Relaxed structures: Al3AsSb2

The As and Sb atoms of Al3AsSb2 were arranged in different patterns on the sites that they share. All patterns used one cell of 12 atoms with 6 of these sites, and the atoms and the lattice relaxed.

Al3AsSb2 (Cc), relaxed in PBEsol (VASP):
{"group": "Cc", "cell": {"a": 7.348, "b": 12.741, "c": 7.34, "beta": 109.33}, "sites": [["Al", "4a", 0.0706, 0.0745, 0.9875], ["Al", "4a", 0.0758, 0.2385, 0.5079], ["Al", "4a", 0.1, 0.4168, 0.0092], ["As", "4a", 0.4572, 0.4207, 0.1269], ["Sb", "4a", 0.456, 0.0852, 0.1259], ["Sb", "4a", 0.4572, 0.2531, 0.6257]]}

Al3AsSb2 (Cm), relaxed in PBEsol (VASP):
{"group": "Cm", "cell": {"a": 7.35, "b": 12.736, "c": 7.357, "beta": 109.39}, "sites": [["Al", "2a", 0.3344, 0, 0.4949], ["Al", "2a", 0.3465, 0.5, 0.9887], ["Al", "4b", 0.3231, 0.1764, 0.9875], ["Al", "4b", 0.3407, 0.3339, 0.5173], ["As", "4b", 0.4604, 0.3343, 0.875], ["Sb", "2a", 0.4573, 0.5, 0.372], ["Sb", "2a", 0.4593, 0, 0.8748], ["Sb", "4b", 0.4603, 0.1698, 0.3719]]}
